Relaxed structures: Pt4GeSi3

One point defect at a time was put into Pt4GeSi3: Ge vacancy; Pt vacancy (site 3 of 3). The perfect cell has 32 atoms. Its lattice was held, and the atoms relaxed.

A neutral Ge vacancy in Pt4GeSi3 (Pmn21), 32-atom cell, relaxed in PBEsol (VASP):
31
Lattice="0 5.9552 5.6298 0 -5.9552 5.6298 7.2646 0 5.6298" pbc="T T T"
Pt 0 0.344 2.835
Si 1.813 -0.99 3.866
Si 0 -3.908 4.648
Si 0 1.992 4.61
Pt 1.781 -2.613 5.649
Pt 1.785 3.361 5.581
Pt 0 5.684 5.609
Pt 3.614 -0.35 5.687
Pt 0 -0.269 5.673
Si 1.797 -4.937 6.64
Si 5.468 1.018 6.64
Si 1.787 0.951 6.684
Si 3.556 -2.026 7.432
Si 3.709 3.929 7.432
Ge 0 3.955 7.422
Pt 1.762 -3.337 8.439
Pt 5.377 -3.319 8.407
Pt 1.888 2.636 8.407
Pt 5.503 2.618 8.439
Pt 3.638 -5.704 8.464
Pt 3.627 0.252 8.464
Pt 0 0.414 8.498
Si 1.723 -1.044 9.33
Si 5.541 4.911 9.33
Si 5.451 -0.99 9.496
Ge 3.632 -3.945 10.236
Ge 3.633 2.011 10.236
Pt 5.479 3.361 11.211
Pt 5.483 -2.613 11.278
Pt 3.65 -0.35 11.316
Si 5.477 0.951 12.314

A neutral Pt vacancy (site 3 of 3) in Pt4GeSi3 (Pmn21), 32-atom cell, relaxed in PBEsol (VASP):
31
Lattice="0 5.9552 5.6298 0 -5.9552 5.6298 7.2646 0 5.6298" pbc="T T T"
Pt 0 0.345 2.967
Si 1.786 -0.967 3.885
Si 0 -3.967 4.601
Si 0 1.864 4.79
Pt 1.75 -2.646 5.601
Pt 1.817 3.448 5.606
Pt 0 5.72 5.627
Pt 3.441 -0.338 5.695
Si 1.863 -5.001 6.645
Si 1.592 0.987 6.593
Si 5.401 0.954 6.645
Ge 0 -1.901 7.279
Si 3.627 -2.026 7.433
Si 3.638 3.929 7.433
Ge 0 3.995 7.439
Pt 5.415 -3.368 8.409
Pt 1.811 -3.339 8.413
Pt 0 0.336 8.417
Pt 1.849 2.587 8.409
Pt 5.453 2.617 8.413
Pt 3.586 -5.709 8.46
Pt 3.678 0.246 8.46
Si 1.827 -0.99 9.422
Si 5.437 4.965 9.422
Si 5.479 -0.967 9.515
Ge 3.605 -3.951 10.247
Ge 3.659 2.004 10.247
Pt 5.514 -2.646 11.231
Pt 5.447 3.448 11.236
Pt 3.824 -0.338 11.325
Si 5.672 0.987 12.223
